Crystal record: Sn3Si2C4Ge (P1)

Sn3Si2C4Ge was built from Si5C4Ge (I-4; itself made from SiC by substitution) by replacing 60% of the Si by Sn in an ordered pattern.

Method
The DFT code relaxed the cell in PBE, with the DFT code's soft PAW datasets, plane waves to 420 eV, Gaussian smearing of 0.02 eV. That geometry also served for the hybrid HSE06. A copy was also relaxed with the machine-learned potential PET-OMat-S+D3(BJ).

Computing times, on virtual CPUs of a shared Intel Xeon (Granite Rapids) server
Method | k-points | One run
PBE | 7×7×7 | 5.1 min on 2 CPUs
r2SCAN | 7×7×7 | 6.8 min on 1 CPU
HSE06 | 4×4×4 | 7.4 min on 2 CPUs
PET-OMat-S+D3(BJ) | n/a | under 1 s on 1 CPU
One run is the wall time to compute the 10-atom cell from scratch, at fixed geometry with those k-points, plus any analysis of its bands, orbitals and charges, which differs between methods.

The formation energy's elemental references include diamond-cubic C.

Structure
data_Sn3Si2C4Ge
_symmetry_space_group_name_H-M 'P1'
_symmetry_Int_Tables_number 1
_cell_length_a 5.015
_cell_length_b 6.001
_cell_length_c 6.167
_cell_angle_alpha 80.74
_cell_angle_beta 66.85
_cell_angle_gamma 66.01
loop_
_atom_site_label
_atom_site_fract_x
_atom_site_fract_y
_atom_site_fract_z
C1 0.8997 0.7645 0.442
C2 0.3235 0.6139 0.7476
C3 0.6994 0.4203 0.2371
C4 0.0475 0.2038 0.5897
Si1 0.7463 0.4998 0.5049
Sn1 0.0978 0.3374 0.8867
Sn2 0.5549 0.1065 0.3514
Si2 0.0132 0.8817 0.6549
Sn3 0.3208 0.6732 0.1098
Ge1 0.5468 0.9988 0.9759

Properties
Property | Method and value
Band gap (eV) | PBE gives 0.61, HSE06 gives 1.20
Formation energy (eV/atom) | PBE gives 0.481, PET-OMat-S+D3(BJ) gives 0.425
Volume per atom (Å³) | PBE gives 15.59, PET-OMat-S+D3(BJ) gives 15.16
Bulk modulus (GPa) | PET-OMat-S+D3(BJ) gives 130

In PBE the gap is indirect.

Stability
At 0 K, PET-OMat-S+D3(BJ) finds no imaginary vibration in a supercell of 80 atoms. In PBE it is unstable against its elements.